Relaxed structures from a DFT study of interstitial Cu in GeSi (F-43m); ordered model

They can include metastable forms, forms that only their symmetry keeps from distorting, and reference structures, such as a clean host or a free molecule. Many lattices were held, and may come from another functional.

A supercell with the defect (1 Cu, 32 Ge and 32 Si atoms, charge +1), relaxed in r2SCAN:
65
Lattice="0 11.1066 0 -11.1066 0 0 0 0 11.1066" pbc="T T T"
Ge -5.524 0 0
Ge -2.776 2.777 -0.001
Ge -5.553 5.554 -0.001
Ge 0.001 5.554 0
Ge -8.33 8.301 -0.001
Ge -2.776 8.331 -0.001
Si -9.747 1.416 1.417
Si -4.161 1.399 1.4
Si -6.931 4.169 1.399
Si -1.395 4.171 1.384
Si -9.73 6.937 1.4
Si -4.158 6.934 1.383
Si -6.911 9.686 1.42
Si -1.393 9.707 1.4
Ge -8.329 0 2.805
Ge -2.776 0 2.776
Ge -5.548 2.782 2.781
Ge -0.027 2.804 2.803
Ge -8.329 5.554 2.776
Ge -2.776 5.553 2.779
Ge -5.523 8.3 2.805
Ge -0.005 8.325 2.782
Si -6.931 1.399 4.17
Si -1.395 1.383 4.172
Si -9.714 4.17 4.171
Si -4.163 4.167 4.168
Si -6.947 6.934 4.172
Si -1.392 6.938 4.168
Si -9.73 9.707 4.17
Si -4.159 9.722 4.172
Ge -5.553 0 5.553
Ge 0.001 0.001 5.553
Ge -8.329 2.777 5.553
Ge -2.776 2.78 5.552
Ge -5.55 5.553 5.553
Ge -0.002 5.553 5.552
Ge -8.329 8.331 5.553
Ge -2.776 8.328 5.553
Si -9.73 1.399 6.937
Si -4.158 1.383 6.935
Si -6.947 4.171 6.935
Si -1.392 4.168 6.939
Si -9.713 6.933 6.934
Si -4.162 6.938 6.939
Si -6.931 9.707 6.937
Si -1.396 9.723 6.935
Ge -8.33 0 8.3
Ge -2.776 0 8.33
Ge -5.524 2.805 8.3
Ge -0.005 2.783 8.324
Ge -8.329 5.554 8.33
Ge -2.776 5.553 8.327
Ge -5.547 8.325 8.323
Ge -0.029 8.3 8.299
Si -6.912 1.418 9.688
Si -1.393 1.399 9.707
Si -9.73 4.169 9.708
Si -4.159 4.171 9.723
Si -6.931 6.937 9.707
Si -1.396 6.934 9.724
Si -9.751 9.686 9.686
Si -4.161 9.707 9.707
Ge -0.029 0 11.105
Ge -8.329 2.806 11.105
Cu -8.328 11.096 11.101

A supercell with the defect (1 Cu, 108 Ge and 108 Si atoms, charge +1), relaxed in r2SCAN:
217
Lattice="0 16.6599 0 -16.6599 0 0 0 0 16.6599" pbc="T T T"
Cu -13.883 0 0
Ge -11.074 0 0
Ge -5.553 0 0
Ge -0.032 0 0
Ge -13.883 2.809 0
Ge -8.324 2.779 -0.001
Ge -2.782 2.779 0
Ge -11.105 5.559 -0.001
Ge -5.553 5.555 0
Ge -0.001 5.559 0
Ge -13.883 8.33 0
Ge -8.328 8.33 0
Ge -2.778 8.33 0
Ge -11.105 11.101 0
Ge -5.553 11.106 0
Ge -0.001 11.101 -0.001
Ge -13.883 13.852 0
Ge -8.324 13.882 0
Ge -2.782 13.882 -0.001
Si -15.303 1.419 1.42
Si -9.71 1.401 1.402
Si -4.168 1.388 1.389
Si -12.482 4.173 1.402
Si -6.94 4.167 1.391
Si -1.399 4.175 1.382
Si -15.272 6.944 1.389
Si -9.716 6.944 1.391
Si -4.167 6.943 1.389
Si -12.495 9.715 1.389
Si -6.94 9.716 1.389
Si -1.391 9.716 1.391
Si -15.285 12.486 1.402
Si -9.708 12.484 1.382
Si -4.168 12.492 1.391
Si -12.464 15.24 1.42
Si -6.939 15.271 1.389
Si -1.397 15.258 1.402
Ge -13.883 0 2.808
Ge -8.324 0 2.778
Ge -2.782 0.001 2.778
Ge -11.098 2.785 2.784
Ge -5.552 2.778 2.778
Ge -0.032 2.809 2.808
Ge -13.883 5.559 2.778
Ge -8.327 5.556 2.777
Ge -2.781 5.558 2.78
Ge -11.105 8.331 2.778
Ge -5.553 8.33 2.777
Ge -0.001 8.33 2.778
Ge -13.882 11.101 2.778
Ge -8.325 11.102 2.78
Ge -2.779 11.104 2.777
Ge -11.074 13.852 2.808
Ge -5.553 13.882 2.778
Ge -0.007 13.876 2.784
Si -12.482 1.401 4.174
Si -6.94 1.39 4.168
Si -1.399 1.382 4.176
Si -15.266 4.175 4.176
Si -9.712 4.171 4.172
Si -4.167 4.166 4.167
Si -12.493 6.944 4.168
Si -6.941 6.942 4.167
Si -1.39 6.943 4.167
Si -15.274 9.716 4.168
Si -9.717 9.716 4.167
Si -4.166 9.717 4.167
Si -12.501 12.484 4.176
Si -6.94 12.493 4.167
Si -1.395 12.488 4.172
Si -15.285 15.258 4.174
Si -9.708 15.277 4.176
Si -4.168 15.269 4.168
Ge -11.105 0 5.559
Ge -5.553 0 5.554
Ge -0.001 0.001 5.559
Ge -13.883 2.779 5.559
Ge -8.327 2.777 5.555
Ge -2.781 2.78 5.558
Ge -11.106 5.556 5.555
Ge -5.553 5.555 5.554
Ge -0.003 5.558 5.558
Ge -13.883 8.33 5.554
Ge -8.328 8.33 5.554
Ge -2.777 8.331 5.554
Ge -11.103 11.102 5.558
Ge -5.553 11.106 5.554
Ge 0 11.104 5.555
Ge -13.882 13.882 5.559
Ge -8.325 13.88 5.558
Ge -2.779 13.883 5.555
Si -15.272 1.388 6.945
Si -9.716 1.39 6.944
Si -4.167 1.388 6.944
Si -12.493 4.167 6.944
Si -6.941 4.166 6.943
Si -1.39 4.166 6.944
Si -15.272 6.943 6.944
Si -9.717 6.942 6.943
Si -4.166 6.942 6.942
Si -12.495 9.716 6.944
Si -6.942 9.717 6.942
Si -1.39 9.717 6.943
Si -15.274 12.492 6.944
Si -9.717 12.493 6.944
Si -4.166 12.493 6.943
Si -12.495 15.271 6.945
Si -6.94 15.271 6.944
Si -1.391 15.269 6.944
Ge -13.883 0 8.33
Ge -8.328 0 8.33
Ge -2.778 0 8.33
Ge -11.105 2.778 8.33
Ge -5.553 2.778 8.33
Ge -0.001 2.778 8.329
Ge -13.883 5.555 8.33
Ge -8.328 5.555 8.329
Ge -2.777 5.555 8.33
Ge -11.105 8.33 8.33
Ge -5.553 8.33 8.33
Ge -0.001 8.33 8.33
Ge -13.883 11.106 8.33
Ge -8.328 11.106 8.33
Ge -2.777 11.106 8.329
Ge -11.105 13.882 8.329
Ge -5.553 13.882 8.33
Ge -0.001 13.882 8.33
Si -12.495 1.388 9.716
Si -6.94 1.388 9.717
Si -1.391 1.39 9.716
Si -15.274 4.167 9.716
Si -9.717 4.166 9.717
Si -4.166 4.166 9.717
Si -12.495 6.943 9.717
Si -6.942 6.942 9.718
Si -1.39 6.942 9.717
Si -15.272 9.716 9.717
Si -9.717 9.717 9.717
Si -4.166 9.717 9.718
Si -12.493 12.492 9.716
Si -6.941 12.493 9.717
Si -1.39 12.493 9.717
Si -15.272 15.271 9.716
Si -9.716 15.269 9.716
Si -4.167 15.271 9.717
Ge -11.105 0.001 11.1
Ge -5.553 0 11.105
Ge -0.001 0 11.1
Ge -13.882 2.779 11.1
Ge -8.325 2.78 11.101
Ge -2.779 2.777 11.104
Ge -11.103 5.558 11.101
Ge -5.553 5.555 11.105
Ge 0 5.556 11.104
Ge -13.883 8.33 11.105
Ge -8.328 8.331 11.105
Ge -2.777 8.33 11.105
Ge -11.106 11.104 11.104
Ge -5.553 11.106 11.105
Ge -0.003 11.102 11.101
Ge -13.883 13.882 11.1
Ge -8.327 13.883 11.104
Ge -2.781 13.88 11.101
Si -15.285 1.401 12.486
Si -9.708 1.382 12.485
Si -4.168 1.39 12.493
Si -12.501 4.175 12.485
Si -6.94 4.166 12.494
Si -1.395 4.171 12.488
Si -15.274 6.944 12.493
Si -9.717 6.943 12.494
Si -4.166 6.942 12.494
Si -12.493 9.716 12.493
Si -6.941 9.717 12.494
Si -1.39 9.716 12.494
Si -15.266 12.484 12.485
Si -9.712 12.488 12.488
Si -4.167 12.493 12.494
Si -12.482 15.258 12.486
Si -6.94 15.269 12.493
Si -1.399 15.277 12.485
Ge -13.883 0 13.851
Ge -8.324 0.001 13.881
Ge -2.782 0 13.881
Ge -11.074 2.809 13.851
Ge -5.553 2.778 13.882
Ge -0.007 2.785 13.875
Ge -13.882 5.559 13.881
Ge -8.325 5.558 13.88
Ge -2.779 5.556 13.882
Ge -11.105 8.33 13.882
Ge -5.553 8.33 13.882
Ge -0.001 8.331 13.882
Ge -13.883 11.101 13.881
Ge -8.327 11.104 13.882
Ge -2.781 11.102 13.88
Ge -11.098 13.876 13.875
Ge -5.552 13.882 13.882
Ge -0.032 13.852 13.851
Si -12.464 1.419 15.24
Si -15.303 15.24 15.24
Si -6.939 1.388 15.272
Si -1.397 1.401 15.259
Si -15.285 4.173 15.259
Si -9.708 4.175 15.278
Si -4.168 4.167 15.27
Si -12.495 6.944 15.272
Si -6.94 6.943 15.272
Si -1.391 6.944 15.27
Si -15.272 9.715 15.272
Si -9.716 9.716 15.27
Si -4.167 9.716 15.272
Si -12.482 12.486 15.259
Si -6.94 12.492 15.27
Si -1.399 12.484 15.278
Si -9.71 15.258 15.259
Si -4.168 15.271 15.272

A supercell with the defect (1 Cu, 32 Ge and 32 Si atoms, charge +1), relaxed in HSE06 with r2SCAN's correction to the forces for the k-mesh:
65
Lattice="0 11.0927 0 -11.0927 0 0 0 0 11.0927" pbc="T T T"
Ge -2.773 2.773 -0.001
Ge -11.091 5.547 -0.001
Ge -5.546 5.546 -0.001
Ge -2.772 8.321 -0.001
Si -9.743 1.421 1.423
Si -4.156 1.396 1.398
Si -6.923 4.163 1.398
Si -1.395 4.167 1.381
Si -9.717 6.927 1.398
Si -4.152 6.924 1.381
Si -6.898 9.669 1.423
Si -1.392 9.694 1.398
Ge -8.319 0 2.802
Ge -2.772 0.001 2.772
Ge -5.541 2.778 2.777
Ge -0.031 2.807 2.804
Ge -8.318 5.547 2.772
Ge -2.772 5.547 2.775
Ge -5.512 8.288 2.804
Ge -0.004 8.315 2.778
Si -6.923 1.396 4.165
Si -1.394 1.38 4.168
Si -9.701 4.167 4.168
Si -4.158 4.161 4.162
Si -6.939 6.924 4.168
Si -1.39 6.929 4.163
Si -9.717 9.694 4.165
Si -4.153 9.711 4.168
Ge -11.091 0.001 5.545
Ge -5.546 0 5.546
Ge -8.319 2.773 5.546
Ge -2.772 2.777 5.545
Ge -5.542 5.547 5.545
Ge -0.002 5.547 5.545
Ge -8.318 8.321 5.545
Ge -2.772 8.317 5.545
Si -9.718 1.396 6.929
Si -4.152 1.38 6.925
Si -6.939 4.167 6.925
Si -1.39 4.162 6.931
Si -9.701 6.924 6.925
Si -4.157 6.929 6.931
Si -6.923 9.694 6.929
Si -1.395 9.711 6.925
Ge -8.319 0 8.29
Ge -2.773 0 8.319
Ge -5.512 2.806 8.285
Ge -0.005 2.779 8.313
Ge -8.319 5.546 8.319
Ge -2.772 5.547 8.316
Ge -5.54 8.314 8.313
Ge -0.032 8.287 8.285
Si -6.896 1.423 9.668
Si -1.392 1.396 9.696
Si -9.718 4.163 9.696
Si -4.153 4.166 9.712
Si -6.923 6.927 9.696
Si -1.395 6.924 9.712
Si -9.744 9.668 9.67
Si -4.156 9.694 9.696
Ge -5.517 0.001 11.091
Ge -0.029 0 11.092
Ge -8.318 2.801 11.091
Ge -8.319 8.29 11.091
Cu -8.321 11.09 11.091

A supercell with the defect (1 Cu, 32 Ge and 32 Si atoms, charge +1), relaxed in PBEsol with r2SCAN's correction to the forces for the k-mesh:
65
Lattice="0 11.1205 0 -11.1205 0 0 0 0 11.1205" pbc="T T T"
Ge -5.534 0 -0.001
Ge -8.34 2.806 -0.001
Ge -2.779 2.779 -0.001
Ge -11.118 5.561 0
Ge -5.561 5.561 -0.001
Ge -2.779 8.343 0
Cu -8.345 11.113 -0.001
Si -9.761 1.42 1.42
Si -4.167 1.4 1.401
Si -6.94 4.173 1.401
Si -1.397 4.176 1.385
Si -9.741 6.947 1.401
Si -4.163 6.942 1.385
Si -6.919 9.699 1.42
Si -1.393 9.719 1.401
Ge -8.339 0 2.804
Ge -2.779 0 2.778
Ge -5.554 2.786 2.784
Ge -0.03 2.809 2.81
Ge -8.34 5.56 2.778
Ge -2.779 5.561 2.783
Ge -5.53 8.309 2.81
Ge -0.005 8.335 2.785
Si -6.939 1.4 4.174
Si -1.398 1.383 4.178
Si -9.725 4.176 4.177
Si -4.168 4.172 4.173
Si -6.957 6.942 4.178
Si -1.393 6.946 4.174
Si -9.741 9.719 4.174
Si -4.164 9.735 4.177
Ge -11.118 0 5.56
Ge -5.561 0 5.559
Ge -8.339 2.779 5.559
Ge -2.779 2.784 5.559
Ge -5.556 5.56 5.559
Ge -0.002 5.561 5.559
Ge -8.34 8.343 5.56
Ge -2.779 8.338 5.559
Si -9.742 1.401 6.947
Si -4.163 1.383 6.943
Si -6.957 4.177 6.944
Si -1.394 4.173 6.947
Si -9.725 6.942 6.943
Si -4.167 6.946 6.947
Si -6.939 9.719 6.947
Si -1.398 9.736 6.943
Ge -8.341 -0.001 8.314
Ge -2.779 0.001 8.341
Ge -5.53 2.809 8.309
Ge -0.005 2.787 8.333
Ge -8.339 5.561 8.341
Ge -2.78 5.56 8.337
Ge -5.553 8.335 8.333
Ge -0.032 8.308 8.309
Si -6.922 1.418 9.701
Si -1.393 1.401 9.719
Si -9.742 4.173 9.72
Si -4.164 4.176 9.737
Si -6.939 6.947 9.719
Si -1.399 6.941 9.738
Si -9.763 9.697 9.698
Si -4.167 9.719 9.719
Ge -0.025 0 11.118
Ge -8.34 8.316 11.118
